Relaxed structures: Ni2AgSn4

In Ni2AgSn4, a fraction x of the Ag atoms was replaced by Pd. Every composition used one cell of 14 atoms with 2 of these sites, and the atoms and the lattice relaxed.

Ni2AgSn4 (C2/m), relaxed in r2SCAN+rVV10 (doubtful: the k-mesh, or the interpolation on it, may be too coarse):
{"group": "C2/m", "cell": {"a": 7.305, "b": 4.215, "c": 9.216, "beta": 105.47}, "sites": [["Ag", "2a", 0, 0, 0], ["Ni", "4i", 0.1007, 0, 0.3007], ["Sn", "4i", 0.1088, 0.5, 0.8262], ["Sn", "4i", 0.2002, 0, 0.602]]}

Ni2AgSn4 (C2/m), relaxed in HSE06 (doubtful: the k-mesh, or the interpolation on it, may be too coarse):
{"group": "C2/m", "cell": {"a": 7.325, "b": 4.208, "c": 9.302, "beta": 105.42}, "sites": [["Ag", "2a", 0, 0, 0], ["Ni", "4i", 0.1016, 0, 0.3024], ["Sn", "4i", 0.1084, 0.5, 0.8237], ["Sn", "4i", 0.1993, 0, 0.6015]]}

Ni2AgSn4 (C2/m), relaxed in HISS (doubtful: the k-mesh, or the interpolation on it, may be too coarse):
{"group": "C2/m", "cell": {"a": 7.281, "b": 4.188, "c": 9.273, "beta": 105.36}, "sites": [["Ag", "2a", 0, 0, 0], ["Ni", "4i", 0.1019, 0, 0.3033], ["Sn", "4i", 0.1074, 0.5, 0.8212], ["Sn", "4i", 0.1992, 0, 0.6011]]}

Ni2PdSn4 (C2/m), relaxed in r2SCAN (doubtful: the k-mesh, or the interpolation on it, may be too coarse):
{"group": "C2/m", "cell": {"a": 7.201, "b": 4.149, "c": 9.244, "beta": 104.85}, "sites": [["Ni", "4i", 0.0992, 0, 0.2963], ["Pd", "2a", 0, 0, 0], ["Sn", "4i", 0.1149, 0.5, 0.8449], ["Sn", "4i", 0.1998, 0, 0.6007]]}

Ni2PdSn4 (C2/m), relaxed in PBEsol (doubtful: the k-mesh, or the interpolation on it, may be too coarse):
{"group": "C2/m", "cell": {"a": 7.167, "b": 4.13, "c": 9.192, "beta": 104.87}, "sites": [["Ni", "4i", 0.0988, 0, 0.2955], ["Pd", "2a", 0, 0, 0], ["Sn", "4i", 0.1156, 0.5, 0.8468], ["Sn", "4i", 0.1999, 0, 0.6011]]}

Ni2PdSn4 (C2/m), relaxed in r2SCAN+rVV10 (doubtful: the k-mesh, or the interpolation on it, may be too coarse):
{"group": "C2/m", "cell": {"a": 7.171, "b": 4.131, "c": 9.207, "beta": 104.86}, "sites": [["Ni", "4i", 0.0991, 0, 0.2961], ["Pd", "2a", 0, 0, 0], ["Sn", "4i", 0.115, 0.5, 0.8451], ["Sn", "4i", 0.1998, 0, 0.6007]]}

Ni2PdSn4 (C2/m), relaxed in HSE06 (doubtful: the k-mesh, or the interpolation on it, may be too coarse):
{"group": "C2/m", "cell": {"a": 7.176, "b": 4.133, "c": 9.245, "beta": 104.72}, "sites": [["Ni", "4i", 0.0995, 0, 0.2969], ["Pd", "2a", 0, 0, 0], ["Sn", "4i", 0.1146, 0.5, 0.8445], ["Sn", "4i", 0.1995, 0, 0.6002]]}

Ni2PdSn4 (C2/m), relaxed in HISS (doubtful: the k-mesh, or the interpolation on it, may be too coarse):
{"group": "C2/m", "cell": {"a": 7.141, "b": 4.106, "c": 9.213, "beta": 104.7}, "sites": [["Ni", "4i", 0.0997, 0, 0.2979], ["Pd", "2a", 0, 0, 0], ["Sn", "4i", 0.1142, 0.5, 0.8426], ["Sn", "4i", 0.1992, 0, 0.5996]]}
